Tetragonal Mg5S2Se2Te from first principles

Mg5S2Se2Te was built from Cd5S2Se2Te (I4mm; itself made from CdSe by substitution) by replacing Cd by Mg.

Structure relaxed by PBEsol in the program VASP. Relaxed separately: the machine-learned potential PET-MAD-S 1.6.

Computing times, on virtual CPUs of a shared server
Method | k-points | One run
PBEsol (VASP) | 9×9×9 | 4.4 min on 1 CPU
PET-MAD-S 1.6 | n/a | under 1 s on 1 CPU
One run is the wall time to compute the 10-atom cell from scratch, at fixed geometry with those k-points, plus any analysis of its bands, orbitals and charges, which differs between methods.

Spin-orbit coupling is left out of the properties listed below, though the crystal holds Te. The formation energy's elemental references include the S8 molecule.

Property | Method and value
Band gap (eV) | PBEsol gives 1.26
Formation energy (eV/atom) | PBEsol gives −1.210, PET-MAD-S 1.6 gives −1.417
Volume per atom (Å³) | PBEsol gives 20.39, PET-MAD-S 1.6 gives 20.83
Bulk modulus (GPa) | PET-MAD-S 1.6 gives 56
Harmonic-mean electron mass (m_e) | PBEsol gives 0.375
Harmonic-mean hole mass (m_e) | PBEsol gives 0.46

In PBEsol the gap is indirect; the valence edge is mainly Te p; the conduction edge is mainly Mg s.

At 0 K, PET-MAD-S 1.6 finds no imaginary vibration in a supercell of 40 atoms.

The crystal is tetragonal (I4mm). Its primitive cell in POSCAR format:
Mg5S2Se2Te
1.0
0 -3.8524 0
-3.8524 0 0
1.9262 -1.9262 -13.7412
S Se Mg Te
2 2 5 1
Direct
0.3051 0.6949 0.3897
0.4941 0.5059 0.0118
0.8995 0.1005 0.201
0.7057 0.2943 0.5887
0.9953 0.0047 0.0095
0.3983 0.6017 0.2035
0.8015 0.1985 0.397
0.2126 0.7874 0.5749
0.5855 0.4145 0.829
0.1025 0.8975 0.795